Relaxed structures: Pb2Sn4S3Se3

In Pb2Sn4S3Se3, one Sn atom in 12 (site 4 of 4) was replaced by Al or In. All runs used one cell of 36 atoms, in which the atoms and the lattice relaxed.

Pb2Sn4S3Se3 (P3m1), relaxed in r2SCAN (VASP):
{"group": "P3m1", "cell": {"a": 4.213, "c": 20.663}, "sites": [["Pb", "1a", 0, 0, 0.0031], ["Pb", "1a", 0, 0, 0.4968], ["S", "1a", 0, 0, 0.2437], ["S", "1b", "1/3", "2/3", 0.0871], ["S", "1c", "2/3", "1/3", 0.9194], ["Se", "1a", 0, 0, 0.7565], ["Se", "1b", "1/3", "2/3", 0.5871], ["Se", "1c", "2/3", "1/3", 0.4064], ["Sn", "1b", "1/3", "2/3", 0.3222], ["Sn", "1b", "1/3", "2/3", 0.8412], ["Sn", "1c", "2/3", "1/3", 0.1652], ["Sn", "1c", "2/3", "1/3", 0.6713]]}

Pb2Sn4S3Se3 (P3m1), relaxed in SOGGA (VASP):
{"group": "P3m1", "cell": {"a": 4.14, "c": 20.313}, "sites": [["Pb", "1a", 0, 0, 0.0035], ["Pb", "1a", 0, 0, 0.4965], ["S", "1a", 0, 0, 0.2432], ["S", "1b", "1/3", "2/3", 0.0875], ["S", "1c", "2/3", "1/3", 0.9196], ["Se", "1a", 0, 0, 0.757], ["Se", "1b", "1/3", "2/3", 0.5873], ["Se", "1c", "2/3", "1/3", 0.4055], ["Sn", "1b", "1/3", "2/3", 0.3212], ["Sn", "1b", "1/3", "2/3", 0.8419], ["Sn", "1c", "2/3", "1/3", 0.1653], ["Sn", "1c", "2/3", "1/3", 0.6717]]}

Al substituting for Sn (site 4 of 4) in Pb2Sn4S3Se3 (P3m1), 1 in 12, relaxed in r2SCAN (VASP):
{"group": "P31m", "cell": {"a": 7.286, "c": 20.708}, "sites": [["Al", "1a", 0, 0, 0.6717], ["Pb", "3c", 0, 0.66, 0.0006], ["Pb", "3c", 0, 0.668, 0.5027], ["S", "1a", 0, 0, 0.9126], ["S", "2b", "1/3", "2/3", 0.9149], ["S", "3c", 0, 0.3136, 0.0828], ["S", "3c", 0, 0.6282, 0.2442], ["Se", "1a", 0, 0, 0.4255], ["Se", "2b", "1/3", "2/3", 0.4046], ["Se", "3c", 0, 0.2966, 0.5983], ["Se", "3c", 0, 0.7019, 0.7472], ["Sn", "1a", 0, 0, 0.1547], ["Sn", "2b", "1/3", "2/3", 0.1679], ["Sn", "2b", "1/3", "2/3", 0.6734], ["Sn", "3c", 0, 0.329, 0.8384], ["Sn", "3c", 0, 0.3357, 0.324]]}

Al substituting for Sn (site 4 of 4) in Pb2Sn4S3Se3 (P3m1), 1 in 12, relaxed in PBEsol (VASP):
{"group": "P31m", "cell": {"a": 7.173, "c": 20.398}, "sites": [["Al", "1a", 0, 0, 0.6715], ["Pb", "3c", 0, 0.6617, 0.4999], ["Pb", "3c", 0, 0.6655, 0.0019], ["S", "1a", 0, 0, 0.9124], ["S", "2b", "1/3", "2/3", 0.9174], ["S", "3c", 0, 0.3331, 0.0861], ["S", "3c", 0, 0.6631, 0.2446], ["Se", "1a", 0, 0, 0.4144], ["Se", "2b", "1/3", "2/3", 0.4076], ["Se", "3c", 0, 0.3009, 0.5958], ["Se", "3c", 0, 0.6978, 0.748], ["Sn", "1a", 0, 0, 0.1648], ["Sn", "2b", "1/3", "2/3", 0.1653], ["Sn", "2b", "1/3", "2/3", 0.6714], ["Sn", "3c", 0, 0.3334, 0.3232], ["Sn", "3c", 0, 0.3342, 0.8382]]}

Al substituting for Sn (site 4 of 4) in Pb2Sn4S3Se3 (P3m1), 1 in 12, relaxed in SOGGA (VASP):
{"group": "P31m", "cell": {"a": 7.129, "c": 20.294}, "sites": [["Al", "1a", 0, 0, 0.6717], ["Pb", "3c", 0, 0.6601, 0.4999], ["Pb", "3c", 0, 0.6663, 0.002], ["S", "1a", 0, 0, 0.9124], ["S", "2b", "1/3", "2/3", 0.9175], ["S", "3c", 0, 0.3336, 0.0865], ["S", "3c", 0, 0.6632, 0.2444], ["Se", "1a", 0, 0, 0.414], ["Se", "2b", "1/3", "2/3", 0.407], ["Se", "3c", 0, 0.3012, 0.5959], ["Se", "3c", 0, 0.697, 0.7484], ["Sn", "1a", 0, 0, 0.1651], ["Sn", "2b", "1/3", "2/3", 0.1653], ["Sn", "2b", "1/3", "2/3", 0.6715], ["Sn", "3c", 0, 0.3321, 0.3229], ["Sn", "3c", 0, 0.3357, 0.8382]]}

In substituting for Sn (site 4 of 4) in Pb2Sn4S3Se3 (P3m1), 1 in 12, relaxed in r2SCAN (VASP):
{"group": "P31m", "cell": {"a": 7.296, "c": 20.679}, "sites": [["In", "1a", 0, 0, 0.6715], ["Pb", "3c", 0, 0.664, 0.4974], ["Pb", "3c", 0, 0.6683, 0.0023], ["S", "1a", 0, 0, 0.9195], ["S", "2b", "1/3", "2/3", 0.9199], ["S", "3c", 0, 0.3367, 0.0873], ["S", "3c", 0, 0.6702, 0.2441], ["Se", "1a", 0, 0, 0.406], ["Se", "2b", "1/3", "2/3", 0.4071], ["Se", "3c", 0, 0.3332, 0.5872], ["Se", "3c", 0, 0.6667, 0.7567], ["Sn", "1a", 0, 0, 0.166], ["Sn", "2b", "1/3", "2/3", 0.1643], ["Sn", "2b", "1/3", "2/3", 0.6709], ["Sn", "3c", 0, 0.3314, 0.3224], ["Sn", "3c", 0, 0.3356, 0.8401]]}

In substituting for Sn (site 4 of 4) in Pb2Sn4S3Se3 (P3m1), 1 in 12, relaxed in PBEsol (VASP):
{"group": "P31m", "cell": {"a": 7.182, "c": 20.544}, "sites": [["In", "1a", 0, 0, 0.6717], ["Pb", "3c", 0, 0.6644, 0.497], ["Pb", "3c", 0, 0.6669, 0.0031], ["S", "1a", 0, 0, 0.9175], ["S", "2b", "1/3", "2/3", 0.9194], ["S", "3c", 0, 0.3337, 0.087], ["S", "3c", 0, 0.6655, 0.2437], ["Se", "1a", 0, 0, 0.4079], ["Se", "2b", "1/3", "2/3", 0.406], ["Se", "3c", 0, 0.3268, 0.5886], ["Se", "3c", 0, 0.6727, 0.7553], ["Sn", "1a", 0, 0, 0.1651], ["Sn", "2b", "1/3", "2/3", 0.1651], ["Sn", "2b", "1/3", "2/3", 0.6714], ["Sn", "3c", 0, 0.333, 0.3219], ["Sn", "3c", 0, 0.3348, 0.8413]]}

In substituting for Sn (site 4 of 4) in Pb2Sn4S3Se3 (P3m1), 1 in 12, relaxed in SOGGA (VASP):
{"group": "P31m", "cell": {"a": 7.149, "c": 20.369}, "sites": [["In", "1a", 0, 0, 0.672], ["Pb", "3c", 0, 0.664, 0.4969], ["Pb", "3c", 0, 0.6667, 0.0033], ["S", "1a", 0, 0, 0.9174], ["S", "2b", "1/3", "2/3", 0.9193], ["S", "3c", 0, 0.3336, 0.0873], ["S", "3c", 0, 0.6653, 0.2435], ["Se", "1a", 0, 0, 0.4078], ["Se", "2b", "1/3", "2/3", 0.4055], ["Se", "3c", 0, 0.325, 0.5892], ["Se", "3c", 0, 0.6739, 0.7553], ["Sn", "1a", 0, 0, 0.1652], ["Sn", "2b", "1/3", "2/3", 0.1653], ["Sn", "2b", "1/3", "2/3", 0.6714], ["Sn", "3c", 0, 0.333, 0.3215], ["Sn", "3c", 0, 0.3348, 0.8413]]}
